Relaxed structures: Sr3CoC3N3

In Sr3CoC3N3, one Co atom in 4 was replaced by Fe or Ir. All runs used one cell of 40 atoms, in which the atoms and the lattice relaxed.

Fe substituting for Co in Sr3CoC3N3 (P63/m), 1 in 4, spin-polarized, relaxed in HSE06:
{"group": "P-6", "cell": {"a": 8.675, "c": 10.799}, "sites": [["C", "3j", 0.2164, 0.1849, 0], ["C", "3k", 0.2135, 0.1837, 0.5], ["C", "6l", 0.1205, 0.4823, 0.2503], ["Co", "1b", 0, 0, 0.5], ["Co", "2h", "1/3", "2/3", 0.2503], ["Fe", "1a", 0, 0, 0], ["N", "3j", 0.3709, 0.3103, 0], ["N", "3k", 0.3671, 0.3091, 0.5], ["N", "6l", 0.3885, 0.0325, 0.2507], ["Sr", "3j", 0.0408, 0.4005, 0], ["Sr", "3k", 0.0409, 0.4, 0.5], ["Sr", "6l", 0.2936, 0.2674, 0.2499]]}

Fe substituting for Co in Sr3CoC3N3 (P63/m), 1 in 4, spin-polarized, relaxed in PBEsol:
{"group": "P-6", "cell": {"a": 8.635, "c": 10.664}, "sites": [["C", "3j", 0.215, 0.1861, 0], ["C", "3k", 0.2143, 0.1857, 0.5], ["C", "6l", 0.1194, 0.4807, 0.2507], ["Co", "1b", 0, 0, 0.5], ["Co", "2h", "1/3", "2/3", 0.2513], ["Fe", "1a", 0, 0, 0], ["N", "3j", 0.3708, 0.3164, 0], ["N", "3k", 0.3694, 0.3138, 0.5], ["N", "6l", 0.3843, 0.0343, 0.2508], ["Sr", "3j", 0.0389, 0.3966, 0], ["Sr", "3k", 0.0396, 0.3977, 0.5], ["Sr", "6l", 0.2907, 0.268, 0.2485]]}

Fe substituting for Co in Sr3CoC3N3 (P63/m), 1 in 4, spin-polarized, relaxed in r2SCAN:
{"group": "P-6", "cell": {"a": 8.701, "c": 10.765}, "sites": [["C", "3j", 0.2169, 0.1862, 0], ["C", "3k", 0.2131, 0.1841, 0.5], ["C", "6l", 0.1211, 0.4822, 0.2504], ["Co", "1b", 0, 0, 0.5], ["Co", "2h", "1/3", "2/3", 0.2507], ["Fe", "1a", 0, 0, 0], ["N", "3j", 0.3722, 0.3112, 0], ["N", "3k", 0.367, 0.3102, 0.5], ["N", "6l", 0.3915, 0.0338, 0.2507], ["Sr", "3j", 0.0386, 0.3986, 0], ["Sr", "3k", 0.0404, 0.399, 0.5], ["Sr", "6l", 0.3005, 0.2709, 0.2495]]}

Ir substituting for Co in Sr3CoC3N3 (P63/m), 1 in 4, relaxed in HSE06:
{"group": "P-6", "cell": {"a": 8.714, "c": 10.819}, "sites": [["C", "3j", 0.2324, 0.1936, 0], ["C", "3k", 0.2125, 0.1834, 0.5], ["C", "6l", 0.1205, 0.4836, 0.2502], ["Co", "1b", 0, 0, 0.5], ["Co", "2h", "1/3", "2/3", 0.2482], ["Ir", "1a", 0, 0, 0], ["N", "3j", 0.3871, 0.3116, 0], ["N", "3k", 0.3649, 0.3095, 0.5], ["N", "6l", 0.3925, 0.0327, 0.2522], ["Sr", "3j", 0.0425, 0.4036, 0], ["Sr", "3k", 0.042, 0.4007, 0.5], ["Sr", "6l", 0.2955, 0.2663, 0.2514]]}

Ir substituting for Co in Sr3CoC3N3 (P63/m), 1 in 4, relaxed in PBEsol:
{"group": "P-6", "cell": {"a": 8.678, "c": 10.677}, "sites": [["C", "3j", 0.2326, 0.1949, 0], ["C", "3k", 0.2132, 0.1851, 0.5], ["C", "6l", 0.12, 0.4817, 0.25], ["Co", "1b", 0, 0, 0.5], ["Co", "2h", "1/3", "2/3", 0.2481], ["Ir", "1a", 0, 0, 0], ["N", "3j", 0.3899, 0.3148, 0], ["N", "3k", 0.3669, 0.3149, 0.5], ["N", "6l", 0.3905, 0.0352, 0.2521], ["Sr", "3j", 0.041, 0.4011, 0], ["Sr", "3k", 0.0419, 0.3983, 0.5], ["Sr", "6l", 0.2973, 0.2693, 0.2511]]}

Ir substituting for Co in Sr3CoC3N3 (P63/m), 1 in 4, relaxed in r2SCAN:
{"group": "P-6", "cell": {"a": 8.732, "c": 10.792}, "sites": [["C", "3j", 0.2317, 0.1937, 0], ["C", "3k", 0.212, 0.1837, 0.5], ["C", "6l", 0.121, 0.4832, 0.2501], ["Co", "1b", 0, 0, 0.5], ["Co", "2h", "1/3", "2/3", 0.2483], ["Ir", "1a", 0, 0, 0], ["N", "3j", 0.3876, 0.3113, 0], ["N", "3k", 0.3651, 0.3104, 0.5], ["N", "6l", 0.3922, 0.0331, 0.252], ["Sr", "3j", 0.0403, 0.4024, 0], ["Sr", "3k", 0.0404, 0.3996, 0.5], ["Sr", "6l", 0.2977, 0.2677, 0.2513]]}
